Relaxed structures: SbSI

A uniaxial stress strained SbSI along [001]. Positive strain is tensile. Indices refer to the conventional cell of the ordered crystal (Pnma). The atoms and the rest of the lattice relaxed, so that the only stress is the imposed one.

SbSI (Pnma), +0.75% uniaxial strain along [001], relaxed in PBE+D3(BJ) (VASP):
{"group": "Pnma", "cell": {"a": 8.422, "b": 4.05, "c": 10.176}, "sites": [["I", "4c", 0.0106, 0.25, 0.6717], ["S", "4c", 0.1586, 0.75, 0.9523], ["Sb", "4c", 0.1248, 0.25, 0.1235]]}

SbSI (Pnma), +1.5% uniaxial strain along [001], relaxed in PBE+D3(BJ) (VASP):
{"group": "Pnma", "cell": {"a": 8.408, "b": 4.043, "c": 10.252}, "sites": [["I", "4c", 0.0116, 0.25, 0.673], ["S", "4c", 0.1593, 0.75, 0.9532], ["Sb", "4c", 0.1241, 0.25, 0.1232]]}

SbSI (Pnma), +2.25% uniaxial strain along [001], relaxed in PBE+D3(BJ) (VASP):
{"group": "Pnma", "cell": {"a": 8.394, "b": 4.037, "c": 10.327}, "sites": [["I", "4c", 0.0126, 0.25, 0.6742], ["S", "4c", 0.16, 0.75, 0.9541], ["Sb", "4c", 0.1235, 0.25, 0.123]]}

SbSI (Pnma), +2.25% uniaxial strain along [001], other dimensions held, relaxed in PBE+D3(BJ) (VASP):
{"group": "Pnma", "cell": {"a": 8.431, "b": 4.057, "c": 10.327}, "sites": [["I", "4c", 0.0126, 0.25, 0.6745], ["S", "4c", 0.1595, 0.75, 0.9547], ["Sb", "4c", 0.1222, 0.25, 0.1231]]}
